Relaxed structures: Mg4Sc4CoPd15Ga8

A second Co atom was put on Pd sites at different distances from the first, in Co-doped MgScPd4Ga2. All runs used one cell of 32 atoms, in which the atoms and the lattice relaxed.

Mg4Sc4CoPd15Ga8 (Imm2), spin-polarized, relaxed in r2SCAN:
{"group": "Imm2", "cell": {"a": 8.908, "b": 8.911, "c": 12.347}, "sites": [["Co", "2a", 0, 0, 0.8739], ["Ga", "4c", 0.2425, 0, 0.9966], ["Ga", "4c", 0.2496, 0.5, 0.0004], ["Ga", "4d", 0, 0.2416, 0.7535], ["Ga", "4d", 0, 0.2502, 0.2497], ["Mg", "4c", 0.2472, 0, 0.75], ["Mg", "4c", 0.2484, 0.5, 0.7497], ["Pd", "2a", 0, 0, 0.1287], ["Pd", "2a", 0, 0, 0.3728], ["Pd", "2a", 0, 0, 0.6235], ["Pd", "2b", 0, 0.5, 0.1274], ["Pd", "2b", 0, 0.5, 0.3709], ["Pd", "2b", 0, 0.5, 0.6282], ["Pd", "2b", 0, 0.5, 0.8733], ["Pd", "8e", 0.2488, 0.2505, 0.6277], ["Pd", "8e", 0.2496, 0.2504, 0.3726], ["Sc", "4d", 0, 0.2487, 0], ["Sc", "4d", 0, 0.253, 0.5002]]}

Mg4Sc4CoPd15Ga8 (Imm2), spin-polarized, relaxed in PBEsol:
{"group": "Imm2", "cell": {"a": 8.883, "b": 8.906, "c": 12.139}, "sites": [["Co", "2a", 0, 0, 0.3744], ["Ga", "4c", 0.2401, 0, 0.4958], ["Ga", "4c", 0.2495, 0.5, 0.5005], ["Ga", "4d", 0, 0.2413, 0.2541], ["Ga", "4d", 0, 0.2511, 0.7501], ["Mg", "4d", 0, 0.2471, 0.5], ["Mg", "4d", 0, 0.251, 0.9993], ["Pd", "2a", 0, 0, 0.1208], ["Pd", "2a", 0, 0, 0.6233], ["Pd", "2a", 0, 0, 0.8759], ["Pd", "2b", 0, 0.5, 0.1217], ["Pd", "2b", 0, 0.5, 0.3793], ["Pd", "2b", 0, 0.5, 0.6242], ["Pd", "2b", 0, 0.5, 0.8767], ["Pd", "8e", 0.2473, 0.2502, 0.3775], ["Pd", "8e", 0.2491, 0.251, 0.1228], ["Sc", "4c", 0.2441, 0, 0.2519], ["Sc", "4c", 0.2474, 0.5, 0.2495]]}

Mg2Sc2CoPd7Ga4 (Immm), close pair, relaxed in r2SCAN:
{"group": "Immm", "cell": {"a": 8.908, "b": 8.925, "c": 12.14}, "sites": [["Co", "4i", 0, 0, 0.1263], ["Ga", "4e", 0.227, 0, 0], ["Ga", "4f", 0.25, 0.5, 0], ["Ga", "8l", 0, 0.2419, 0.246], ["Mg", "4g", 0, 0.2436, 0], ["Mg", "4h", 0, 0.2517, 0.5], ["Pd", "4i", 0, 0, 0.377], ["Pd", "4j", 0, 0.5, 0.1215], ["Pd", "4j", 0, 0.5, 0.377], ["Pd", "16o", 0.2469, 0.2485, 0.1219], ["Sc", "8m", 0.2474, 0, 0.2477]]}

Mg2Sc2CoPd7Ga4 (Immm), close pair, relaxed in PBEsol:
{"group": "Immm", "cell": {"a": 8.877, "b": 8.904, "c": 12.011}, "sites": [["Co", "4i", 0, 0, 0.1266], ["Ga", "4e", 0.2285, 0, 0], ["Ga", "4f", 0.2489, 0.5, 0], ["Ga", "8l", 0, 0.2425, 0.2462], ["Mg", "4g", 0, 0.2436, 0], ["Mg", "4h", 0, 0.2522, 0.5], ["Pd", "4i", 0, 0, 0.3778], ["Pd", "4j", 0, 0.5, 0.1224], ["Pd", "4j", 0, 0.5, 0.3767], ["Pd", "16o", 0.2481, 0.2491, 0.1223], ["Sc", "8m", 0.2462, 0, 0.2475]]}

Mg2Sc2CoPd7Ga4 (C2), middle pair, spin-polarized, relaxed in r2SCAN:
{"group": "C2", "cell": {"a": 12.386, "b": 12.507, "c": 8.817, "beta": 134.59}, "sites": [["Co", "4c", 0.248, 0.1245, 0.7487], ["Ga", "2a", 0, 0.2502, 0], ["Ga", "2a", 0, 0.7439, 0], ["Ga", "2b", 0, 0.2428, 0.5], ["Ga", "2b", 0, 0.75, 0.5], ["Ga", "4c", 0.2495, 0.0042, 0.9915], ["Ga", "4c", 0.2497, 0.5035, 0.4918], ["Mg", "2b", 0, 0.0012, 0.5], ["Mg", "2b", 0, 0.4997, 0.5], ["Mg", "4c", 0.2482, 0.2493, 0.9939], ["Pd", "4c", 0.0008, 0.1245, 0.2512], ["Pd", "4c", 0.0019, 0.375, 0.7481], ["Pd", "4c", 0.0031, 0.6255, 0.7507], ["Pd", "4c", 0.0049, 0.8749, 0.7526], ["Pd", "4c", 0.2468, 0.3759, 0.7492], ["Pd", "4c", 0.2477, 0.8734, 0.7508], ["Pd", "4c", 0.2481, 0.6255, 0.7518], ["Sc", "2a", 0, 0.5006, 0], ["Sc", "2a", 0, 0.998, 0], ["Sc", "4c", 0.2487, 0.7506, 0.4959]]}

Mg2Sc2CoPd7Ga4 (started in C2), middle pair, spin-polarized, relaxed in PBEsol:
32
Lattice="4.4684 4.4725 5.9894 -4.4312 4.4312 -5.9864 -4.4725 -4.4684 5.9894" pbc="T T T"
Mg -2.226 2.246 -2.991
Pd -4.42 2.208 -1.531
Co -2.215 4.445 -1.493
Sc -4.434 -0.001 0.001
Sc -0.016 0.056 0.033
Ga -2.151 2.283 0.002
Sc -4.377 4.417 -0.031
Sc -0.034 4.4 0.001
Ga -2.19 6.586 -0.045
Pd -6.675 -0.004 1.533
Pd -2.225 0.014 1.534
Pd -4.438 2.202 1.546
Co 0.013 2.218 1.496
Pd -2.211 4.421 1.55
Pd 0.021 6.681 1.52
Ga 0.025 4.368 2.94
Mg -2.23 -2.227 2.995
Ga 0.074 0.075 2.995
Mg -2.187 2.208 2.994
Mg 2.215 2.216 2.995
Ga -4.538 -0.01 3.052
Pd -4.485 -2.247 4.443
Pd 2.237 4.467 4.447
Pd -2.224 -0.014 4.472
Pd -4.459 2.211 4.481
Pd 0.032 2.231 4.459
Pd -2.201 4.446 4.481
Ga -2.32 -2.226 6.037
Ga -2.226 2.211 5.991
Pd -2.226 -0.022 7.501
Pd 0.008 2.237 7.501
Ga -0.009 -0.003 8.984

Mg2Sc2CoPd7Ga4 (Imma), far pair, spin-polarized, relaxed in r2SCAN:
{"group": "Imma", "cell": {"a": 8.864, "b": 8.872, "c": 12.377}, "sites": [["Co", "4e", 0, 0.25, 0.6233], ["Ga", "4a", 0, 0, 0], ["Ga", "4b", 0, 0, 0.5], ["Ga", "4c", 0.25, 0.25, 0.25], ["Ga", "4d", 0.25, 0.25, 0.75], ["Mg", "8i", 0.2463, 0.25, 0.5015], ["Pd", "4e", 0, 0.25, 0.1219], ["Pd", "4e", 0, 0.25, 0.375], ["Pd", "4e", 0, 0.25, 0.8785], ["Pd", "16j", 0.2498, 0.0008, 0.3776], ["Sc", "8h", 0, 0.0032, 0.7494]]}

Mg2Sc2CoPd7Ga4 (Imma), far pair, spin-polarized, relaxed in PBEsol:
{"group": "Imma", "cell": {"a": 8.891, "b": 8.936, "c": 11.956}, "sites": [["Co", "4e", 0, 0.25, 0.8765], ["Ga", "4a", 0, 0, 0], ["Ga", "4b", 0, 0, 0.5], ["Ga", "4c", 0.25, 0.25, 0.25], ["Ga", "4d", 0.25, 0.25, 0.75], ["Mg", "8h", 0, 0.0041, 0.7512], ["Pd", "4e", 0, 0.25, 0.1298], ["Pd", "4e", 0, 0.25, 0.3744], ["Pd", "4e", 0, 0.25, 0.6281], ["Pd", "16j", 0.2488, 0.0007, 0.8725], ["Sc", "8i", 0.2421, 0.25, 0.9974]]}
